Relaxed structures: C16H8F6O6S2

Hydrostatic pressure was applied to C16H8F6O6S2. The atoms and the lattice relaxed at each pressure.

C16H8F6O6S2 (P-1), relaxed in HSE06+D3 (VASP):
{"group": "P-1", "cell": {"a": 5.833, "b": 8.601, "c": 9.639, "alpha": 68.93, "beta": 74.0, "gamma": 77.48}, "sites": [["C", "2i", 0.0268, 0.2185, 0.6783], ["C", "2i", 0.0631, 0.2301, 0.5238], ["C", "2i", 0.1602, 0.2975, 0.7213], ["C", "2i", 0.2327, 0.3216, 0.4188], ["C", "2i", 0.3069, 0.7859, 0.8627], ["C", "2i", 0.334, 0.3974, 0.6118], ["C", "2i", 0.3723, 0.4126, 0.4542], ["C", "2i", 0.4644, 0.4845, 0.6539], ["F", "2i", 0.1959, 0.895, 0.9366], ["F", "2i", 0.2165, 0.8183, 0.7411], ["F", "2i", 0.2736, 0.6311, 0.9553], ["H", "2i", 0.0448, 0.8326, 0.5092], ["H", "2i", 0.1093, 0.8546, 0.2389], ["H", "2i", 0.1351, 0.2872, 0.8395], ["H", "2i", 0.4371, 0.469, 0.7734], ["O", "2i", 0.2651, 0.3395, 0.2631], ["O", "2i", 0.2898, 0.2359, 0.0611], ["O", "2i", 0.3484, 0.0338, 0.3102], ["S", "2i", 0.3705, 0.1915, 0.1968]]}

C16H8F6O6S2 (P-1), relaxed in rVV10 (our DFT code):
{"group": "P-1", "cell": {"a": 5.801, "b": 8.522, "c": 9.667, "alpha": 68.46, "beta": 73.93, "gamma": 76.78}, "sites": [["C", "2i", 0.0196, 0.2163, 0.6807], ["C", "2i", 0.0532, 0.2302, 0.5254], ["C", "2i", 0.1572, 0.2947, 0.7236], ["C", "2i", 0.224, 0.324, 0.4189], ["C", "2i", 0.2981, 0.7834, 0.8638], ["C", "2i", 0.3324, 0.3958, 0.6132], ["C", "2i", 0.3681, 0.4135, 0.4541], ["C", "2i", 0.467, 0.482, 0.6551], ["F", "2i", 0.1802, 0.8931, 0.9398], ["F", "2i", 0.2077, 0.8178, 0.7396], ["F", "2i", 0.2707, 0.6231, 0.9561], ["H", "2i", 0.0573, 0.8318, 0.5076], ["H", "2i", 0.1176, 0.8576, 0.2356], ["H", "2i", 0.1341, 0.2829, 0.8423], ["H", "2i", 0.4419, 0.4647, 0.7754], ["O", "2i", 0.2513, 0.3461, 0.2611], ["O", "2i", 0.2902, 0.231, 0.0571], ["O", "2i", 0.354, 0.0255, 0.3152], ["S", "2i", 0.3715, 0.1883, 0.1965]]}

C16H8F6O6S2 (P-1), relaxed in r2SCAN+D3(BJ) (our DFT code):
{"group": "P-1", "cell": {"a": 5.749, "b": 8.545, "c": 9.685, "alpha": 68.81, "beta": 73.6, "gamma": 76.62}, "sites": [["C", "2i", 0.0221, 0.2165, 0.6789], ["C", "2i", 0.0567, 0.2302, 0.5246], ["C", "2i", 0.1579, 0.2953, 0.7216], ["C", "2i", 0.2272, 0.3236, 0.4193], ["C", "2i", 0.3011, 0.7837, 0.8628], ["C", "2i", 0.3325, 0.3964, 0.6122], ["C", "2i", 0.3697, 0.4134, 0.4543], ["C", "2i", 0.4654, 0.4829, 0.654], ["F", "2i", 0.1847, 0.8934, 0.9366], ["F", "2i", 0.2113, 0.8161, 0.7414], ["F", "2i", 0.2721, 0.6275, 0.9545], ["H", "2i", 0.0526, 0.8318, 0.5084], ["H", "2i", 0.1146, 0.8575, 0.2382], ["H", "2i", 0.1338, 0.284, 0.8394], ["H", "2i", 0.4392, 0.4664, 0.7732], ["O", "2i", 0.2563, 0.345, 0.2632], ["O", "2i", 0.2868, 0.2363, 0.0609], ["O", "2i", 0.3495, 0.0319, 0.3125], ["S", "2i", 0.3696, 0.1921, 0.1973]]}

C16H8F6O6S2 (P-1), relaxed in r2SCAN+D4 (our DFT code):
{"group": "P-1", "cell": {"a": 5.749, "b": 8.564, "c": 9.701, "alpha": 69.0, "beta": 73.5, "gamma": 76.62}, "sites": [["C", "2i", 0.0236, 0.2165, 0.6784], ["C", "2i", 0.0573, 0.2306, 0.5244], ["C", "2i", 0.1593, 0.2952, 0.721], ["C", "2i", 0.2272, 0.3242, 0.4192], ["C", "2i", 0.3026, 0.7835, 0.8629], ["C", "2i", 0.3331, 0.3964, 0.6118], ["C", "2i", 0.3696, 0.4137, 0.4543], ["C", "2i", 0.4661, 0.4826, 0.6537], ["F", "2i", 0.1867, 0.8934, 0.9365], ["F", "2i", 0.2134, 0.8159, 0.7416], ["F", "2i", 0.272, 0.6282, 0.9541], ["H", "2i", 0.052, 0.8311, 0.5087], ["H", "2i", 0.1125, 0.8577, 0.2389], ["H", "2i", 0.1357, 0.2836, 0.8387], ["H", "2i", 0.4402, 0.4659, 0.7727], ["O", "2i", 0.2554, 0.3461, 0.2635], ["O", "2i", 0.2848, 0.2393, 0.0604], ["O", "2i", 0.3458, 0.0344, 0.3108], ["S", "2i", 0.3674, 0.194, 0.1967]]}

C16H8F6O6S2 (P-1), at 1.5 GPa, relaxed in r2SCAN+D4 (our DFT code):
{"group": "P-1", "cell": {"a": 5.603, "b": 8.285, "c": 9.463, "alpha": 67.73, "beta": 74.19, "gamma": 75.71}, "sites": [["C", "2i", 0.009, 0.2133, 0.6838], ["C", "2i", 0.0449, 0.2261, 0.5265], ["C", "2i", 0.1498, 0.2926, 0.727], ["C", "2i", 0.2196, 0.3208, 0.4189], ["C", "2i", 0.292, 0.7833, 0.8647], ["C", "2i", 0.3297, 0.394, 0.6151], ["C", "2i", 0.3667, 0.4116, 0.454], ["C", "2i", 0.4662, 0.4819, 0.6575], ["F", "2i", 0.1697, 0.8936, 0.9414], ["F", "2i", 0.1964, 0.8178, 0.7404], ["F", "2i", 0.2721, 0.6188, 0.9585], ["H", "2i", 0.0681, 0.8361, 0.5072], ["H", "2i", 0.1255, 0.282, 0.847], ["H", "2i", 0.1329, 0.86, 0.2315], ["H", "2i", 0.4411, 0.4638, 0.7795], ["O", "2i", 0.2475, 0.343, 0.2594], ["O", "2i", 0.2926, 0.2222, 0.0574], ["O", "2i", 0.3685, 0.0178, 0.3199], ["S", "2i", 0.3766, 0.1835, 0.1976]]}

C16H8F6O6S2 (P-1), at 3 GPa, relaxed in HSE06+D3 (VASP):
{"group": "P-1", "cell": {"a": 5.588, "b": 8.152, "c": 9.256, "alpha": 67.4, "beta": 75.12, "gamma": 76.0}, "sites": [["C", "2i", 0.0019, 0.2168, 0.686], ["C", "2i", 0.0403, 0.2253, 0.5267], ["C", "2i", 0.1446, 0.2961, 0.7301], ["C", "2i", 0.2175, 0.3174, 0.4183], ["C", "2i", 0.2937, 0.7868, 0.8653], ["C", "2i", 0.3282, 0.3951, 0.6167], ["C", "2i", 0.3654, 0.4102, 0.4537], ["C", "2i", 0.4664, 0.4837, 0.6598], ["F", "2i", 0.1728, 0.8972, 0.944], ["F", "2i", 0.1934, 0.8217, 0.7389], ["F", "2i", 0.2764, 0.6184, 0.9615], ["H", "2i", 0.0741, 0.8381, 0.5072], ["H", "2i", 0.1196, 0.2881, 0.8516], ["H", "2i", 0.1431, 0.8541, 0.2284], ["H", "2i", 0.4416, 0.4662, 0.784], ["O", "2i", 0.249, 0.3347, 0.2569], ["O", "2i", 0.2982, 0.2073, 0.0573], ["O", "2i", 0.3797, 0.0089, 0.3246], ["S", "2i", 0.3812, 0.1746, 0.1985]]}

C16H8F6O6S2 (P-1), at 3 GPa, relaxed in rVV10 (our DFT code):
{"group": "P-1", "cell": {"a": 5.592, "b": 8.11, "c": 9.309, "alpha": 67.02, "beta": 75.01, "gamma": 75.66}, "sites": [["C", "2i", 0.0027, 0.7861, 0.312], ["C", "2i", 0.0342, 0.2244, 0.5282], ["C", "2i", 0.1425, 0.2934, 0.7319], ["C", "2i", 0.2116, 0.3194, 0.4184], ["C", "2i", 0.2857, 0.7827, 0.8651], ["C", "2i", 0.327, 0.3933, 0.618], ["C", "2i", 0.3629, 0.4106, 0.4539], ["C", "2i", 0.4683, 0.4815, 0.6605], ["F", "2i", 0.1604, 0.8929, 0.946], ["F", "2i", 0.1853, 0.82, 0.7368], ["F", "2i", 0.2712, 0.6096, 0.9608], ["H", "2i", 0.0816, 0.8387, 0.5056], ["H", "2i", 0.1185, 0.2847, 0.8536], ["H", "2i", 0.1483, 0.8579, 0.2255], ["H", "2i", 0.4458, 0.4621, 0.7852], ["O", "2i", 0.2376, 0.3412, 0.2552], ["O", "2i", 0.3036, 0.2029, 0.0539], ["O", "2i", 0.3872, 0.0024, 0.3297], ["S", "2i", 0.3841, 0.1726, 0.1988]]}

C16H8F6O6S2 (P-1), at 3 GPa, relaxed in r2SCAN+D4 (our DFT code):
{"group": "P-1", "cell": {"a": 5.522, "b": 8.128, "c": 9.305, "alpha": 67.07, "beta": 74.74, "gamma": 75.39}, "sites": [["C", "2i", 0.001, 0.7869, 0.3129], ["C", "2i", 0.0369, 0.2237, 0.528], ["C", "2i", 0.1424, 0.2934, 0.7306], ["C", "2i", 0.2148, 0.3185, 0.4191], ["C", "2i", 0.2872, 0.7837, 0.8651], ["C", "2i", 0.327, 0.3936, 0.6172], ["C", "2i", 0.3649, 0.41, 0.454], ["C", "2i", 0.4656, 0.4828, 0.6597], ["F", "2i", 0.1631, 0.8943, 0.9436], ["F", "2i", 0.1871, 0.8195, 0.739], ["F", "2i", 0.2726, 0.6142, 0.9608], ["H", "2i", 0.0778, 0.8392, 0.5061], ["H", "2i", 0.1166, 0.2854, 0.8516], ["H", "2i", 0.1469, 0.8589, 0.2271], ["H", "2i", 0.4407, 0.4648, 0.7835], ["O", "2i", 0.2426, 0.3403, 0.2571], ["O", "2i", 0.2978, 0.2095, 0.0568], ["O", "2i", 0.3817, 0.008, 0.3271], ["S", "2i", 0.3817, 0.1763, 0.1992]]}

C16H8F6O6S2 (P-1), at 6 GPa, relaxed in rVV10 (VASP):
{"group": "P-1", "cell": {"a": 5.478, "b": 7.888, "c": 9.073, "alpha": 66.52, "beta": 75.83, "gamma": 75.4}, "sites": [["C", "2i", 0.0165, 0.7858, 0.3063], ["C", "2i", 0.022, 0.2205, 0.5315], ["C", "2i", 0.133, 0.2961, 0.7372], ["C", "2i", 0.2028, 0.3158, 0.4196], ["C", "2i", 0.2828, 0.7833, 0.865], ["C", "2i", 0.3239, 0.3934, 0.6211], ["C", "2i", 0.359, 0.4085, 0.4541], ["C", "2i", 0.4698, 0.4829, 0.6639], ["F", "2i", 0.1562, 0.8953, 0.9489], ["F", "2i", 0.1753, 0.823, 0.7329], ["F", "2i", 0.2717, 0.6027, 0.9641], ["H", "2i", 0.0964, 0.8443, 0.5025], ["H", "2i", 0.1074, 0.2927, 0.86], ["H", "2i", 0.167, 0.8555, 0.2184], ["H", "2i", 0.45, 0.4633, 0.7912], ["O", "2i", 0.2286, 0.3365, 0.2524], ["O", "2i", 0.3104, 0.1824, 0.0548], ["O", "2i", 0.4036, 0.9914, 0.3406], ["S", "2i", 0.3889, 0.1627, 0.2016]]}
